Relaxed structures: LaCu2In

One point defect at a time was put into LaCu2In: La vacancy; In-on-La antisite. The perfect cell has 32 atoms. Its lattice was held, and the atoms relaxed.

A neutral La vacancy in LaCu2In (Fm-3m), 32-atom cell, relaxed in PBEsol:
{"group": "Fm-3m", "cell": {"a": 13.55}, "sites": [["Cu", "32f", 0.0923, 0.0923, 0.4077], ["Cu", "32f", 0.126, 0.126, 0.126], ["In", "8c", 0.25, 0.25, 0.25], ["In", "24e", 0, 0, 0.2471], ["La", "4a", 0, 0, 0], ["La", "24d", 0, 0.25, 0.25]]}

A neutral In-on-La antisite in LaCu2In (Fm-3m), 32-atom cell, relaxed in PBEsol:
32
Lattice="7.8229 2.7658 4.7905 7.8229 -5.5316 0 7.8229 2.7658 -4.7905" pbc="T T T"
Cu 16.668 -1.219 -2.597
Cu 10.756 -1.329 -2.519
In 7.853 -1.36 -2.415
La 13.699 -1.398 -2.336
In 19.518 -1.322 -2.338
La 9.713 1.432 -2.323
In 15.673 1.402 -2.346
Cu 12.799 1.593 -2.255
Cu 6.566 1.02 -1.776
In 5.503 -0.746 -0.052
In 7.984 -5.389 0.018
Cu 12.924 -3.566 0.012
Cu 7.174 -2.796 0.025
In 15.643 -2.695 0.023
La 10 -2.483 0.018
La 17.507 -0.076 0.019
Cu 8.064 0.009 0.013
Cu 20.393 0.144 0.019
Cu 3.008 0.235 0.027
In 11.833 0.19 -0.016
Cu 14.56 0.257 0.03
Cu 16.733 2.745 0.018
In 19.401 2.652 0.031
Cu 11.011 2.789 0.03
La 13.873 3.076 -0.003
Cu 6.539 0.98 1.773
Cu 12.784 1.567 2.175
La 13.694 -1.398 2.374
In 19.523 -1.325 2.373
La 9.715 1.425 2.361
Cu 10.753 -1.332 2.57
Cu 16.664 -1.225 2.625
